Relaxed structures: AgCrF3

In AgCrF3, the spins of the Cr atoms were started parallel, alternating in sign from one plane of Cr to the next, or absent. Indices refer to the conventional cell of the ordered crystal (I4/mcm). The atoms, the lattice and the sizes of the moments relaxed in each state.

AgCrF3 (I4/mcm), spins ferromagnetic, unstable to distortion according to a learned potential, relaxed in PBEsol (VASP):
{"group": "I4/mcm", "cell": {"a": 5.6, "c": 8.127}, "sites": [["Ag", "4b", 0, 0.5, 0.25], ["Cr", "4c", 0, 0, 0], ["F", "4a", 0, 0, 0.25], ["F", "8h", 0.1955, 0.3045, 0.5]]}

AgCrF3 (I4/mcm), spins ferromagnetic, unstable to distortion according to a learned potential, relaxed in LDA (CP2K):
{"group": "I4/mcm", "cell": {"a": 5.51, "c": 7.993}, "sites": [["Ag", "4b", 0, 0.5, 0.25], ["Cr", "4c", 0, 0, 0], ["F", "4a", 0, 0, 0.25], ["F", "8h", 0.1972, 0.3028, 0.5]]}

AgCrF3 (started in I4/mcm), spins alternating (101) planes, relaxed in PBEsol (VASP):
{"group": "I4/m", "cell": {"a": 5.396, "c": 8.914}, "sites": [["Ag", "4d", 0, 0.5, 0.25], ["Cr", "2a", 0, 0, 0], ["Cr", "2b", 0, 0, 0.5], ["F", "4e", 0, 0, 0.2166], ["F", "8h", 0.1792, 0.6865, 0.5]]}

AgCrF3 (started in I4/mcm), spins alternating (101) planes, relaxed in LDA (CP2K):
{"group": "I4/m", "cell": {"a": 5.3, "c": 8.761}, "sites": [["Ag", "4d", 0, 0.5, 0.25], ["Cr", "2a", 0, 0, 0], ["Cr", "2b", 0, 0, 0.5], ["F", "4e", 0, 0, 0.2182], ["F", "8h", 0.1799, 0.3148, 0.5]]}

AgCrF3 (I4/mcm), no spin, relaxed in PBEsol (VASP):
{"group": "I4/mcm", "cell": {"a": 5.528, "c": 7.818}, "sites": [["Ag", "4b", 0, 0.5, 0.25], ["Cr", "4c", 0, 0, 0], ["F", "4a", 0, 0, 0.25], ["F", "8h", 0.2213, 0.2787, 0.5]]}

AgCrF3 (I4/mcm), no spin, relaxed in LDA (CP2K):
{"group": "I4/mcm", "cell": {"a": 5.444, "c": 7.707}, "sites": [["Ag", "4b", 0, 0.5, 0.25], ["Cr", "4c", 0, 0, 0], ["F", "4a", 0, 0, 0.25], ["F", "8h", 0.2248, 0.2752, 0.5]]}
